Relaxed structures: KAuS

Films of KAuS with (100) faces were cut to different thicknesses. Each has the bulk's composition, and bare surfaces. The in-plane lattice was held at the bulk's, and all atoms relaxed.

KAuS (Cmcm), relaxed in r2SCAN+D4 (our DFT code):
{"group": "Cmcm", "cell": {"a": 6.268, "b": 7.836, "c": 6.554}, "sites": [["Au", "4a", 0, 0, 0], ["K", "4c", 0, 0.3724, 0.75], ["S", "4c", 0, 0.2094, 0.25]]}

KAuS (Cmcm), relaxed in WC (SIESTA):
{"group": "Cmcm", "cell": {"a": 6.224, "b": 7.94, "c": 6.415}, "sites": [["Au", "4a", 0, 0, 0], ["K", "4c", 0, 0.37, 0.75], ["S", "4c", 0, 0.2145, 0.25]]}

The (100) surface of KAuS (Cmcm), 6.3 Å film, relaxed in r2SCAN (our DFT code):
12
Lattice="6.6737 0 0 0 7.8489 0 0 0 16.1333" pbc="T T F"
S 1.668 2.302 6.357
Au 0 3.924 6.365
Au 3.337 3.924 6.365
S 5.005 5.546 6.357
K 5.005 1.036 6.69
K 1.668 6.813 6.69
K 1.668 2.889 9.443
K 5.005 4.96 9.443
Au 0 0 9.769
Au 3.337 0 9.769
S 5.005 1.622 9.776
S 1.668 6.227 9.776

The (100) surface of KAuS (Cmcm), 6.3 Å film, relaxed in PBEsol (our DFT code):
12
Lattice="6.5614 0 0 0 7.8501 0 0 0 16.1333" pbc="T T F"
S 1.64 2.296 6.355
Au 0 3.925 6.364
Au 3.281 3.925 6.364
S 4.921 5.554 6.355
K 4.921 1.043 6.722
K 1.64 6.807 6.722
K 1.64 2.882 9.411
K 4.921 4.969 9.411
Au 0 0 9.77
Au 3.281 0 9.77
S 4.921 1.629 9.779
S 1.64 6.221 9.779

The (100) surface of KAuS (Cmcm), 6.3 Å film, relaxed in r2SCAN+D4 (our DFT code):
12
Lattice="6.5552 0 0 0 7.8356 0 0 0 16.1333" pbc="T T F"
S 1.639 2.266 6.372
Au 0 3.918 6.376
Au 3.278 3.918 6.376
S 4.916 5.569 6.372
K 4.916 1.032 6.679
K 1.639 6.803 6.679
K 1.639 2.886 9.454
K 4.916 4.95 9.454
Au 0 0 9.757
Au 3.278 0 9.757
S 4.916 1.652 9.761
S 1.639 6.184 9.761

The (100) surface of KAuS (Cmcm), 6.3 Å film, relaxed in WC (SIESTA):
12
Lattice="6.4168 0 0 0 7.9398 0 0 0 16.1333" pbc="T T F"
S 1.604 2.257 6.358
Au 0 3.97 6.362
Au 3.208 3.97 6.362
S 4.813 5.683 6.358
K 4.813 1.073 6.734
K 1.604 6.867 6.734
K 1.604 2.897 9.4
K 4.813 5.043 9.4
Au 0 0 9.771
Au 3.208 0 9.771
S 4.813 1.713 9.775
S 1.604 6.227 9.775

The (100) surface of KAuS (Cmcm), 9.4 Å film, relaxed in r2SCAN (our DFT code):
18
Lattice="6.6737 0 0 0 7.8489 0 0 0 19.2666" pbc="T T F"
Au 0 3.924 6.444
Au 3.337 3.924 6.444
S 1.668 2.301 6.455
S 5.005 5.548 6.455
K 5.005 1.052 6.552
K 1.668 6.797 6.552
Au 0 0 9.633
Au 3.337 0 9.633
S 5.005 1.608 9.633
K 1.668 2.937 9.633
K 5.005 4.912 9.633
S 1.668 6.241 9.633
K 5.005 1.052 12.714
K 1.668 6.797 12.714
S 1.668 2.301 12.811
Au 0 3.924 12.823
Au 3.337 3.924 12.823
S 5.005 5.548 12.811

The (100) surface of KAuS (Cmcm), 9.4 Å film, relaxed in PBEsol (our DFT code):
18
Lattice="6.5614 0 0 0 7.8501 0 0 0 19.2666" pbc="T T F"
S 1.64 2.295 6.482
Au 0 3.925 6.466
Au 3.281 3.925 6.466
S 4.921 5.555 6.482
K 4.921 1.06 6.584
K 1.64 6.79 6.584
Au 0 0 9.633
Au 3.281 0 9.633
S 4.921 1.617 9.633
K 1.64 2.934 9.633
K 4.921 4.916 9.633
S 1.64 6.233 9.633
K 4.921 1.06 12.683
K 1.64 6.79 12.683
S 1.64 2.295 12.784
Au 0 3.925 12.8
Au 3.281 3.925 12.8
S 4.921 5.555 12.784

The (100) surface of KAuS (Cmcm), 9.4 Å film, relaxed in r2SCAN+D4 (our DFT code):
18
Lattice="6.5552 0 0 0 7.8356 0 0 0 19.2666" pbc="T T F"
S 1.639 2.265 6.475
Au 0 3.918 6.466
Au 3.278 3.918 6.466
S 4.916 5.571 6.475
K 4.916 1.046 6.559
K 1.639 6.789 6.559
Au 0 0 9.633
Au 3.278 0 9.633
S 4.916 1.638 9.633
K 1.639 2.929 9.633
K 4.916 4.907 9.633
S 1.639 6.197 9.633
K 4.916 1.046 12.708
K 1.639 6.789 12.708
S 1.639 2.265 12.791
Au 0 3.918 12.801
Au 3.278 3.918 12.801
S 4.916 5.571 12.791

The (100) surface of KAuS (Cmcm), 9.4 Å film, relaxed in WC (SIESTA):
18
Lattice="6.4168 0 0 0 7.9398 0 0 0 19.2666" pbc="T T F"
S 1.604 2.255 6.515
Au 0 3.97 6.495
Au 3.208 3.97 6.495
S 4.813 5.685 6.515
K 4.813 1.085 6.597
K 1.604 6.854 6.597
Au 0 0 9.633
Au 3.208 0 9.633
S 4.813 1.701 9.633
K 1.604 2.948 9.633
K 4.813 4.992 9.633
S 1.604 6.239 9.633
K 4.813 1.085 12.669
K 1.604 6.854 12.669
S 1.604 2.255 12.752
Au 0 3.97 12.772
Au 3.208 3.97 12.772
S 4.813 5.685 12.752

The (100) surface of KAuS (Cmcm), 12.5 Å film, relaxed in r2SCAN (our DFT code):
24
Lattice="6.6737 0 0 0 7.8489 0 0 0 22.3999" pbc="T T F"
S 1.668 2.301 6.384
Au 0 3.924 6.381
Au 3.337 3.924 6.381
S 5.005 5.548 6.384
K 5.005 1.047 6.604
K 1.668 6.802 6.604
K 1.668 2.93 9.527
K 5.005 4.919 9.527
Au 0 0 9.686
Au 3.337 0 9.686
S 5.005 1.609 9.703
S 1.668 6.239 9.703
S 1.668 2.315 12.697
Au 0 3.924 12.714
Au 3.337 3.924 12.714
S 5.005 5.534 12.697
K 5.005 0.995 12.873
K 1.668 6.854 12.873
K 1.668 2.877 15.795
K 5.005 4.971 15.795
Au 0 0 16.019
Au 3.337 0 16.019
S 5.005 1.623 16.016
S 1.668 6.226 16.016

The (100) surface of KAuS (Cmcm), 12.5 Å film, relaxed in PBEsol (our DFT code):
24
Lattice="6.5614 0 0 0 7.8501 0 0 0 22.3999" pbc="T T F"
S 1.64 2.295 6.411
Au 0 3.925 6.407
Au 3.281 3.925 6.407
S 4.921 5.555 6.411
K 4.921 1.055 6.66
K 1.64 6.795 6.66
K 1.64 2.925 9.525
K 4.921 4.925 9.525
Au 0 0 9.711
Au 3.281 0 9.711
S 4.921 1.618 9.731
S 1.64 6.232 9.731
S 1.64 2.307 12.669
Au 0 3.925 12.689
Au 3.281 3.925 12.689
S 4.921 5.543 12.669
K 4.921 1 12.875
K 1.64 6.85 12.875
K 1.64 2.87 15.74
K 4.921 4.98 15.74
Au 0 0 15.993
Au 3.281 0 15.993
S 4.921 1.63 15.989
S 1.64 6.22 15.989

The (100) surface of KAuS (Cmcm), 12.5 Å film, relaxed in r2SCAN+D4 (our DFT code):
24
Lattice="6.5552 0 0 0 7.8356 0 0 0 22.3999" pbc="T T F"
S 1.639 2.265 6.418
Au 0 3.918 6.416
Au 3.278 3.918 6.416
S 4.916 5.571 6.418
K 4.916 1.042 6.617
K 1.639 6.794 6.617
K 1.639 2.923 9.544
K 4.916 4.913 9.544
Au 0 0 9.695
Au 3.278 0 9.695
S 4.916 1.64 9.706
S 1.639 6.196 9.706
S 1.639 2.278 12.694
Au 0 3.918 12.705
Au 3.278 3.918 12.705
S 4.916 5.557 12.694
K 4.916 0.995 12.856
K 1.639 6.841 12.856
K 1.639 2.876 15.782
K 4.916 4.96 15.782
Au 0 0 15.984
Au 3.278 0 15.984
S 4.916 1.653 15.981
S 1.639 6.183 15.981

The (100) surface of KAuS (Cmcm), 12.5 Å film, relaxed in WC (SIESTA):
24
Lattice="6.4168 0 0 0 7.9398 0 0 0 22.3999" pbc="T T F"
S 1.604 2.256 6.43
Au 0 3.97 6.423
Au 3.208 3.97 6.423
S 4.813 5.684 6.43
K 4.813 1.08 6.706
K 1.604 6.86 6.706
K 1.604 2.939 9.521
K 4.813 5.001 9.521
Au 0 0 9.752
Au 3.208 0 9.752
S 4.813 1.703 9.768
S 1.604 6.237 9.768
S 1.604 2.267 12.632
Au 0 3.97 12.648
Au 3.208 3.97 12.648
S 4.813 5.673 12.632
K 4.813 1.031 12.879
K 1.604 6.908 12.879
K 1.604 2.89 15.694
K 4.813 5.05 15.694
Au 0 0 15.977
Au 3.208 0 15.977
S 4.813 1.714 15.97
S 1.604 6.226 15.97

The (100) surface of KAuS (Cmcm), 15.7 Å film, relaxed in r2SCAN (our DFT code):
30
Lattice="6.6737 0 0 0 7.8489 0 0 0 25.5332" pbc="T T F"
S 1.668 2.301 6.407
Au 0 3.924 6.399
Au 3.337 3.924 6.399
S 5.005 5.548 6.407
K 5.005 1.05 6.549
K 1.668 6.799 6.549
Au 0 0 9.628
Au 3.337 0 9.628
S 5.005 1.61 9.635
K 1.668 2.931 9.569
K 5.005 4.918 9.569
S 1.668 6.239 9.635
K 5.005 1.001 12.767
S 1.668 2.314 12.767
Au 0 3.924 12.767
Au 3.337 3.924 12.767
S 5.005 5.534 12.767
K 1.668 6.848 12.767
Au 0 0 15.905
Au 3.337 0 15.905
S 5.005 1.61 15.898
S 1.668 6.239 15.898
K 1.668 2.931 15.964
K 5.005 4.918 15.964
K 5.005 1.05 18.984
K 1.668 6.799 18.984
S 1.668 2.301 19.126
Au 0 3.924 19.135
Au 3.337 3.924 19.135
S 5.005 5.548 19.126

The (100) surface of KAuS (Cmcm), 15.7 Å film, relaxed in PBEsol (our DFT code):
30
Lattice="6.5614 0 0 0 7.8501 0 0 0 25.5332" pbc="T T F"
Au 0 3.925 6.445
Au 3.281 3.925 6.445
S 1.64 2.296 6.456
S 4.921 5.554 6.456
K 4.921 1.058 6.607
K 1.64 6.792 6.607
K 1.64 2.926 9.591
K 4.921 4.924 9.591
Au 0 0 9.654
Au 3.281 0 9.654
S 4.921 1.617 9.664
S 1.64 6.233 9.664
K 4.921 1.008 12.767
S 1.64 2.308 12.767
Au 0 3.925 12.767
Au 3.281 3.925 12.767
S 4.921 5.542 12.767
K 1.64 6.842 12.767
Au 0 0 15.879
Au 3.281 0 15.879
S 4.921 1.617 15.87
K 1.64 2.926 15.942
K 4.921 4.924 15.942
S 1.64 6.233 15.87
K 4.921 1.058 18.926
K 1.64 6.792 18.926
S 1.64 2.296 19.077
Au 0 3.925 19.088
Au 3.281 3.925 19.088
S 4.921 5.554 19.077

The (100) surface of KAuS (Cmcm), 15.7 Å film, relaxed in r2SCAN+D4 (our DFT code):
30
Lattice="6.5552 0 0 0 7.8356 0 0 0 25.5332" pbc="T T F"
Au 0 3.918 6.444
Au 3.278 3.918 6.444
S 1.639 2.265 6.451
S 4.916 5.571 6.451
K 4.916 1.045 6.578
K 1.639 6.791 6.578
K 1.639 2.924 9.596
K 4.916 4.911 9.596
Au 0 0 9.652
Au 3.278 0 9.652
S 4.916 1.64 9.656
S 1.639 6.196 9.656
K 4.916 1 12.767
S 1.639 2.278 12.767
Au 0 3.918 12.767
Au 3.278 3.918 12.767
S 4.916 5.558 12.767
K 1.639 6.835 12.767
Au 0 0 15.881
Au 3.278 0 15.881
S 4.916 1.64 15.878
K 1.639 2.924 15.937
K 4.916 4.911 15.937
S 1.639 6.196 15.878
K 4.916 1.045 18.955
K 1.639 6.791 18.955
S 1.639 2.265 19.082
Au 0 3.918 19.089
Au 3.278 3.918 19.089
S 4.916 5.571 19.082

The (100) surface of KAuS (Cmcm), 15.7 Å film, relaxed in WC (SIESTA):
30
Lattice="6.4168 0 0 0 7.9398 0 0 0 25.5332" pbc="T T F"
S 1.604 2.256 6.51
Au 0 3.97 6.493
Au 3.208 3.97 6.493
S 4.813 5.684 6.51
K 4.813 1.083 6.643
K 1.604 6.857 6.643
K 1.604 2.944 9.616
K 4.813 4.996 9.616
Au 0 0 9.678
Au 3.208 0 9.678
S 4.813 1.702 9.685
S 1.604 6.238 9.685
K 4.813 1.033 12.767
S 1.604 2.267 12.767
Au 0 3.97 12.767
Au 3.208 3.97 12.767
S 4.813 5.672 12.767
K 1.604 6.907 12.767
S 4.813 1.702 15.848
S 1.604 6.238 15.848
Au 0 0 15.855
Au 3.208 0 15.855
K 1.604 2.944 15.917
K 4.813 4.996 15.917
K 4.813 1.083 18.89
K 1.604 6.857 18.89
S 1.604 2.256 19.023
Au 0 3.97 19.041
Au 3.208 3.97 19.041
S 4.813 5.684 19.023
